Relaxed structures: Na2LiTlCl6

In Na2LiTlCl6, one Na atom in 6 (site 1 of 2) was replaced by Ag or Pb. All runs used one cell of 30 atoms, in which the atoms and the lattice relaxed.

Na2LiTlCl6 (R3), relaxed in HSE06:
{"group": "R3", "cell": {"a": 6.707, "c": 20.327}, "sites": [["Cl", "9b", 0.0143, 0.6464, 0.0664], ["Cl", "9b", 0.018, 0.3394, 0.256], ["Li", "3a", 0, 0, 0.6764], ["Na", "3a", 0, 0, 0.4973], ["Na", "3a", 0, 0, 0.9993], ["Tl", "3a", 0, 0, 0.3195]]}

Na2LiTlCl6 (started in R3), relaxed in HISS:
30
Lattice="3.3324 1.9243 6.7553 -6.6658 -3.8483 6.7557 -0.0001 -11.545 -0.0002" pbc="T T T"
Na 0 0 0.016
Tl 0 -3.848 0.276
Cl -1.137 -9.513 1.56
Cl -1.005 -5.804 1.56
Cl -1.191 -2.001 1.56
Na 0 -7.697 3.428
Na -3.333 -1.924 3.428
Cl -2.205 -11.747 5.416
Cl 0.927 -9.534 5.416
Cl -2.056 -7.58 5.416
Cl 1.128 -5.975 5.416
Cl -2.406 -3.762 5.416
Cl 1.277 -1.808 5.416
Li -3.333 -5.772 6.566
Li 0 0 6.566
Na -3.333 -9.621 6.772
Na 0 -3.848 6.772
Tl 0 -7.696 7.031
Tl -3.333 -1.924 7.031
Cl -4.524 -11.621 8.316
Cl -1.005 -9.652 8.316
Cl -4.47 -7.589 8.316
Cl -1.191 -5.849 8.316
Cl -4.338 -3.88 8.316
Cl -1.137 -1.817 8.316
Na -3.333 -5.772 10.184
Cl -2.056 -11.429 12.172
Cl -2.406 -7.61 12.172
Cl -2.205 -4.05 12.172
Li -3.333 -9.62 13.321

Ag substituting for Na (site 1 of 2) in Na2LiTlCl6 (R3), 1 in 6, relaxed in HSE06:
30
Lattice="3.3497 1.934 6.7808 -6.6981 -3.8674 6.78 0.0002 -11.603 -0.0003" pbc="T T T"
Tl -0.004 -3.864 0.285
Cl -1.129 -9.585 1.573
Cl -1.018 -5.835 1.584
Cl -1.178 -1.987 1.569
Na 0.005 -7.73 3.449
Na -3.332 -1.94 3.446
Cl -2.215 -11.809 5.435
Cl 0.941 -9.588 5.429
Cl -2.06 -7.618 5.437
Cl 1.142 -6 5.44
Cl -2.415 -3.791 5.436
Cl 1.273 -1.814 5.437
Li 0.005 -11.597 6.595
Li -3.356 -5.801 6.592
Na -3.348 -9.669 6.792
Na -0.001 -3.87 6.804
Tl 0.007 -7.734 7.073
Tl -3.351 -1.939 7.067
Cl -4.556 -11.668 8.345
Cl -1.011 -9.716 8.35
Cl -4.477 -7.623 8.344
Cl -4.39 -3.896 8.348
Cl -1.198 -5.871 8.367
Cl -1.136 -1.832 8.364
Na -3.37 -5.799 10.226
Cl -2.072 -11.488 12.204
Cl -2.42 -7.646 12.214
Cl -2.215 -4.061 12.203
Li -3.346 -9.676 13.377
Ag -3.347 -13.534 13.472

Ag substituting for Na (site 1 of 2) in Na2LiTlCl6 (R3), 1 in 6, relaxed in PBEsol:
30
Lattice="3.3 1.906 6.7511 -6.6026 -3.8116 6.7523 -0.0004 -11.4346 -0.0002" pbc="T T T"
Tl -0.008 -3.803 0.262
Cl -1.064 -9.464 1.558
Cl -1.01 -5.783 1.576
Cl -1.173 -1.91 1.556
Na -3.29 -1.917 3.45
Na 0.017 -7.631 3.453
Cl -2.162 -11.625 5.384
Cl 0.966 -9.476 5.401
Cl -2.051 -7.496 5.385
Cl 1.156 -5.898 5.394
Cl -2.381 -3.772 5.389
Cl 1.22 -1.77 5.393
Li 0.007 -11.425 6.658
Na -3.302 -9.527 6.737
Li -3.316 -5.717 6.653
Na 0 -3.816 6.753
Tl 0.01 -7.622 7.021
Tl -3.306 -1.915 7.011
Cl -4.512 -11.472 8.303
Cl -1.011 -9.608 8.31
Cl -4.38 -7.504 8.305
Cl -1.205 -5.762 8.33
Cl -4.367 -3.871 8.301
Cl -1.091 -1.801 8.325
Na -3.331 -5.697 10.202
Cl -2.087 -11.343 12.144
Cl -2.39 -7.556 12.133
Cl -2.186 -3.953 12.145
Ag -3.303 -13.337 13.433
Li -3.297 -9.539 13.407

Ag substituting for Na (site 1 of 2) in Na2LiTlCl6 (R3), 1 in 6, relaxed in r2SCAN:
30
Lattice="3.3265 1.9216 6.6764 -6.6555 -3.8418 6.6771 -0.0001 -11.5266 -0.0008" pbc="T T T"
Tl -0.004 -3.836 0.272
Cl -1.098 -9.54 1.583
Cl -1.035 -5.807 1.587
Cl -1.167 -1.944 1.579
Na 0.004 -7.68 3.396
Na -3.314 -1.929 3.395
Cl -2.193 -11.708 5.314
Cl 0.952 -9.543 5.309
Cl -2.073 -7.572 5.315
Cl 1.145 -5.939 5.319
Cl -2.388 -3.786 5.317
Cl 1.238 -1.802 5.318
Li 0 -11.519 6.52
Li -3.334 -5.766 6.517
Na -3.328 -9.605 6.68
Na -0.001 -3.844 6.691
Tl 0.006 -7.684 6.956
Tl -3.331 -1.926 6.952
Cl -4.526 -11.564 8.247
Cl -4.427 -7.588 8.246
Cl -1.031 -9.665 8.251
Cl -1.189 -5.806 8.267
Cl -4.39 -3.881 8.254
Cl -1.108 -1.835 8.264
Na -3.347 -5.758 10.07
Cl -2.087 -11.42 11.981
Cl -2.392 -7.613 11.988
Cl -2.197 -4.007 11.981
Li -3.324 -9.609 13.196
Ag -3.329 -13.444 13.288

Ag substituting for Na (site 1 of 2) in Na2LiTlCl6 (R3), 1 in 6, relaxed in HISS:
30
Lattice="3.3283 1.9226 6.7582 -6.6597 -3.8451 6.7597 -0.0005 -11.5346 -0.0001" pbc="T T T"
Tl -0.003 -3.843 0.28
Cl -1.134 -9.523 1.565
Cl -1.005 -5.798 1.571
Cl -1.171 -1.987 1.562
Na 0.003 -7.687 3.432
Na -3.313 -1.928 3.43
Cl -2.206 -11.741 5.424
Cl 0.929 -9.528 5.415
Cl -2.048 -7.575 5.425
Cl 1.13 -5.968 5.428
Cl -2.403 -3.764 5.426
Cl 1.268 -1.804 5.427
Li 0.002 -11.529 6.578
Li -3.335 -5.766 6.577
Na -3.33 -9.612 6.774
Na -0.002 -3.846 6.786
Tl 0.002 -7.688 7.045
Tl -3.331 -1.926 7.04
Cl -4.53 -11.608 8.313
Cl -1.001 -9.654 8.316
Cl -4.46 -7.578 8.314
Cl -1.195 -5.843 8.331
Cl -4.355 -3.867 8.318
Cl -1.136 -1.816 8.329
Na -3.351 -5.765 10.189
Cl -2.057 -11.419 12.169
Cl -2.41 -7.599 12.181
Cl -2.205 -4.044 12.17
Li -3.329 -9.618 13.337
Ag -3.331 -13.455 13.445

Pb substituting for Na (site 1 of 2) in Na2LiTlCl6 (R3), 1 in 6, spin-polarized, relaxed in HSE06:
30
Lattice="3.4691 1.9635 6.6961 -6.8632 -3.993 6.6788 0.0003 -11.9141 0.04" pbc="T T T"
Pb -0.033 -11.876 0.092
Tl 0.054 -4.086 0.453
Cl -0.974 -9.66 1.581
Cl -1.1 -6.045 1.62
Cl -0.923 -2.145 1.866
Na 0.134 -7.896 3.459
Cl 1.085 -9.946 5.176
Cl -2.168 -7.927 5.199
Cl -2.298 -12.212 5.297
Cl 1.155 -6.084 5.323
Cl -2.574 -3.815 5.376
Cl -5.582 -6.284 5.475
Cl 1.437 -1.788 5.566
Li -0.109 -11.74 6.227
Li -3.185 -6.057 6.246
Li 3.254 -5.931 6.459
Na -3.383 -9.958 6.643
Na -0.009 -3.998 6.699
Tl -3.346 -13.855 7.087
Tl -0.117 -7.89 7.097
Cl -0.936 -10.334 8.09
Cl -1.6 -5.876 8.157
Cl -4.448 -11.954 8.31
Cl -1.157 -2.049 8.319
Cl -4.621 -8.087 8.4
Cl -4.539 -3.788 8.426
Na -0.013 -0.094 10.01
Na -3.524 -6.012 10.117
Cl -2.071 -11.765 12.104
Cl -2.484 -7.896 12.103

Pb substituting for Na (site 1 of 2) in Na2LiTlCl6 (R3), 1 in 6, spin-polarized, relaxed in PBEsol:
30
Lattice="3.4002 1.9531 6.7231 -6.7332 -3.8794 6.6812 0.0246 -11.7075 -0.0155" pbc="T T T"
Tl 0.053 -4.002 0.318
Cl -0.92 -9.507 1.622
Cl -1.009 -5.955 1.576
Cl -1.039 -2.109 1.749
Na 0.155 -7.746 3.508
Cl -2.203 -11.941 5.23
Cl 0.995 -9.833 5.223
Cl -2.124 -7.657 5.196
Cl 1.271 -5.989 5.329
Cl -2.527 -3.777 5.372
Cl 1.367 -1.797 5.472
Li -0.094 -11.662 6.462
Li -3.221 -5.955 6.475
Na -3.268 -9.724 6.568
Li 3.326 -5.806 6.609
Pb 3.339 -9.708 6.746
Na 0.016 -3.952 6.657
Tl -3.277 -13.583 6.975
Tl -0.079 -7.729 7.089
Cl -4.454 -11.684 8.191
Cl -0.996 -10.097 8.16
Cl -4.438 -7.717 8.217
Cl -1.479 -5.686 8.225
Cl -1.048 -1.885 8.21
Cl -4.439 -3.737 8.399
Na -3.418 -5.842 10.121
Na -0.026 -0.054 10.087
Cl -2.047 -11.489 12.034
Cl -2.376 -7.706 12.045
Cl -2.131 -4.11 12.084

Pb substituting for Na (site 1 of 2) in Na2LiTlCl6 (R3), 1 in 6, spin-polarized, relaxed in r2SCAN:
30
Lattice="3.4385 1.9675 6.6183 -6.7942 -3.9302 6.576 0.0186 -11.8276 -0.0022" pbc="T T T"
Tl 0.065 -4.053 0.383
Cl -0.937 -9.613 1.605
Cl -1.066 -6.008 1.597
Cl -0.961 -2.137 1.836
Na 0.151 -7.822 3.421
Cl -2.257 -12.067 5.137
Cl 1.043 -9.906 5.086
Cl -2.146 -7.803 5.088
Cl 1.22 -6.017 5.214
Cl -2.534 -3.798 5.27
Cl 1.396 -1.793 5.421
Li -0.113 -11.725 6.225
Li -3.195 -6.011 6.255
Li 3.298 -5.869 6.421
Na -3.32 -9.848 6.495
Na 0.012 -3.964 6.573
Pb 3.388 -9.83 6.658
Tl -3.31 -13.728 6.916
Tl -0.09 -7.807 7.003
Cl -0.988 -10.217 8.025
Cl -4.444 -11.815 8.148
Cl -1.505 -5.751 8.095
Cl -4.492 -7.904 8.195
Cl -1.088 -1.954 8.155
Cl -4.486 -3.76 8.328
Na -0.001 -0.068 9.897
Na -3.469 -5.917 9.959
Cl -2.054 -11.629 11.85
Cl -2.403 -7.8 11.865
Cl -2.112 -4.206 11.911

Pb substituting for Na (site 1 of 2) in Na2LiTlCl6 (R3), 1 in 6, spin-polarized, relaxed in HISS:
30
Lattice="3.4498 1.9542 6.6788 -6.8144 -3.9614 6.6523 0.0038 -11.8379 0.0324" pbc="T T T"
Pb -0.038 -11.796 0.079
Tl 0.054 -4.061 0.442
Cl -0.962 -9.595 1.57
Cl -1.081 -6 1.609
Cl -0.922 -2.147 1.849
Na 0.136 -7.84 3.441
Cl 1.073 -9.878 5.161
Cl -2.142 -7.862 5.189
Cl -2.28 -12.134 5.278
Cl 1.16 -6.05 5.315
Cl -5.552 -6.241 5.444
Cl -2.557 -3.785 5.372
Cl 1.434 -1.776 5.551
Li -0.1 -11.677 6.215
Li -3.186 -6.018 6.253
Li 3.261 -5.901 6.451
Na -3.352 -9.889 6.609
Na 0 -3.969 6.677
Tl -3.312 -13.764 7.054
Tl -0.114 -7.831 7.068
Cl -0.927 -10.256 8.058
Cl -1.57 -5.832 8.133
Cl -4.428 -11.882 8.253
Cl -4.579 -8.005 8.337
Cl -1.142 -2.015 8.278
Cl -4.496 -3.765 8.381
Na -0.003 -0.091 9.981
Na -3.492 -5.96 10.077
Cl -2.049 -11.684 12.057
Cl -2.46 -7.831 12.065
